MnFeIn2 (Fm-3m)

MnFeIn2 was derived from MnFeAl2 (Fm-3m) by replacing Al by In.

Method
We optimised the atoms and lattice with plane-wave r2SCAN in our DFT code, keeping the symmetry. For comparison we relaxed it with the hybrid HSE06 (our DFT code) and PBEsol (our DFT code).

Computing times, on virtual CPUs of a shared Intel Xeon server
Method | k-points | One run
r2SCAN (our DFT code) | 12×12×12 | 2.3 min on 1 CPU
PBEsol (our DFT code) | 12×12×12 | 51 s on 1 CPU
HSE06 (our DFT code) | 10×10×10 | 94 s on 12 CPUs
RPA@PBEsol (VASP) | n/a | not given
PBEsol+DMFT (w2dynamics) | 16×16×16 | not given
One run is the wall time to compute the 4-atom cell from scratch, at fixed geometry with those k-points, plus any analysis of its bands, orbitals and charges, which differs between methods. The RPA's time for a cell covers about twenty starts of its program, on the primitive cell and several k-meshes, which count as one run. DMFT's k-points and times are for primitive cells, which can have fewer atoms, and one run covers its bands and all the iterations of its loop.

A machine-learned potential finds that this structure, once disturbed, distorts and gains at least 35 meV per atom. r2SCAN tends to overstate a metal's moments. The formation energy's elemental references include antiferromagnetic fcc Mn. HSE06 tends to make a metal's bands too wide and its moments too large, so a GGA is often nearer to measurement. The density of states is a broadened average over interpolated bands, and can be 20% or more from the value at the Fermi level itself. Bulk MnFeIn2 was computed with parallel spins. At its relaxed geometry under PBEsol, one antiparallel start ends about 20 meV per magnetic atom higher, and no other order was tried. That test may not hold for r2SCAN, which finds much larger moments.

Structure
data_MnFeIn2
_symmetry_space_group_name_H-M 'Fm-3m'
_symmetry_Int_Tables_number 225
_cell_length_a 6.507
_cell_length_b 6.507
_cell_length_c 6.507
_cell_angle_alpha 90
_cell_angle_beta 90
_cell_angle_gamma 90
loop_
_atom_site_label
_atom_site_fract_x
_atom_site_fract_y
_atom_site_fract_z
In1 0.25 0.25 0.25
Mn1 0 0 0
Fe1 0 0 0.5

Properties
Property | r2SCAN | HSE06 | PBEsol
Formation energy (eV/atom) | 0.186 | 0.145 | 0.291
Spin moment per atom (μB) | 1.54 | 1.76 | 1.26
Volume per atom (Å³) | 17.22 | 18.90 | 15.91
Density of states at E_F (states/eV per atom) | 0.49 | 0.34 | 1.04
Highest phonon at Γ (cm⁻¹) | 188 | 164 | 208

It has no band gap in r2SCAN, and the states at the Fermi level are mainly Fe d and In p. It has none in HSE06 either. Dynamical mean-field theory (PBEsol+DMFT in w2dynamics; U = 6.6 eV and J = 0.82 eV on Fe d; U = 6 eV and J = 0.76 eV on Mn d) describes the paramagnet at 600 K. Such results depend on U and J. The paramagnet is a bad metal, in which d electrons of Mn scatter too strongly to form quasiparticles, so it has no mass enhancement. It has unscreened d moments of up to 3.3 μB.

Stability
At 0 K, r2SCAN finds no imaginary vibration at the zone centre, though PBEsol finds it unstable against strain. In r2SCAN it is unstable against its elements. The RPA's numerical error is about 5 meV per atom in a crystal with a clear gap and 15 in one without (40 in a magnetic metal), or at times three times that, so it doesn't resolve smaller differences. Its formation energies count from magnetic elements whose own energies can be 0.1 to 0.2 eV per atom off. In RPA@PBEsol (VASP), at the r2SCAN geometry and so with some strain energy, this crystal's formation energy from the elements is 0.157 eV/atom.